Monoclinic HfNb2TiSi8 from first principles

This crystal was modelled from HfZr2TiSi8 (Cm; itself made from TiSi2 by substitution) by replacing Zr by Nb.

The geometry is from r2SCAN (our DFT code, 500 eV cutoff) under symmetry constraints. Values from PBEsol (our DFT code) and the machine-learned potential SevenNet-0 follow a separate relaxation.

Computing times, on virtual CPUs of a shared Intel Xeon (Granite Rapids) server
Method | k-points | One run
r2SCAN (our DFT code) | 9×4×9 | 2.8 min on 4 CPUs
r2SCAN (GPAW) | 9×4×9 | not given
PBEsol (our DFT code) | 9×4×9 | 3.9 min on 1 CPU
r2SCAN+rVV10 (VASP) | 9×4×9 | not given
SevenNet-0 | n/a | under 1 s on 1 CPU
One run is the wall time to compute the 12-atom cell from scratch, at fixed geometry with those k-points, plus any analysis of its bands, orbitals and charges, which differs between methods.

The density of states is a broadened average over interpolated bands, and can be 20% or more from the value at the Fermi level itself.

The crystal is monoclinic (Cm). Its primitive cell in POSCAR format:
HfNb2TiSi8
1.0
0 3.5646 0
-0.0027 0 7.196
7.0476 -1.7823 -0.0027
Si Ti Nb Hf
8 1 2 1
Direct
0.4485 0.6311 0.897
0.5627 0.8723 0.1255
0.7452 0.6257 0.4904
0.2475 0.8722 0.495
0.4464 0.1188 0.8929
0.5576 0.3774 0.1152
0.7492 0.1247 0.4983
0.2464 0.3773 0.4927
0.1051 0.626 0.2103
0.8902 0.8759 0.7803
0.1067 0.1229 0.2134
0.8944 0.3756 0.7888

Method | Formation energy (eV/atom) | Volume per atom (Å³) | Bulk modulus (GPa) | Density of states within 0.4 eV of E_F (states/eV per atom)
r2SCAN | −0.469 | 15.06 | n/a | 0.37
PBEsol | −0.576 | 14.79 | n/a | 0.40
SevenNet-0 | −0.558 | 15.33 | 144 | n/a

It has no band gap in r2SCAN.

At 0 K, SevenNet-0 finds no imaginary vibration in a supercell of 24 atoms.